AuCuSi4Sn4 (C2)

This crystal was built from AuCuPb4Sn4 (C2; itself made from AuSn4 by substitution) by replacing Pb by Si.

GPAW relaxed the cell in PBE, with GPAW's PBE PAW data sets, plane waves to 550 eV, Gaussian smearing of 0.1 eV. A copy was also relaxed with the machine-learned potential MACE-MPA-0.

Computing times, on virtual CPUs of a shared server
Method | k-points | One run
PBE (GPAW) | 5×5×5 | 3 min on 6 CPUs
rSCAN (GPAW) | 5×5×5 | 6.4 min on 8 CPUs
MACE-MPA-0 | n/a | under 1 s on 1 CPU
One run is the wall time to compute the 10-atom cell from scratch, at fixed geometry with those k-points, plus any analysis of its bands, orbitals and charges, which differs between methods.

An atom moved by 1.7 Å as the cell relaxed, so its bonds may not be those that it was built with. The density of states is a broadened average over interpolated bands, and can be 20% or more from the value at the Fermi level itself.

Monoclinic, C2 (No. 5), with a = 6.225 Å, b = 11.210 Å, c = 6.141 Å, β = 90.1°
Cu 2b (0, 0.4162, 1/2)
Sn 4c (0.235, 0.1570, 0.023), 4c (0.241, 0.1213, 0.509)
Au 2a (0, 0.8705, 0)
Si 4c (0.349, 0.3550, 0.622), 4c (0.137, 0.4331, 0.140)

Method | Formation energy (eV/atom) | Volume per atom (Å³) | Bulk modulus (GPa) | Density of states at E_F (states/eV per atom)
PBE | 0.157 | 21.43 | n/a | 0.32
MACE-MPA-0 | 0.153 | 20.85 | 61 | n/a

It has no band gap in PBE.

At 0 K, MACE-MPA-0 finds no imaginary vibration in a supercell of 80 atoms. In PBE it is unstable against its elements.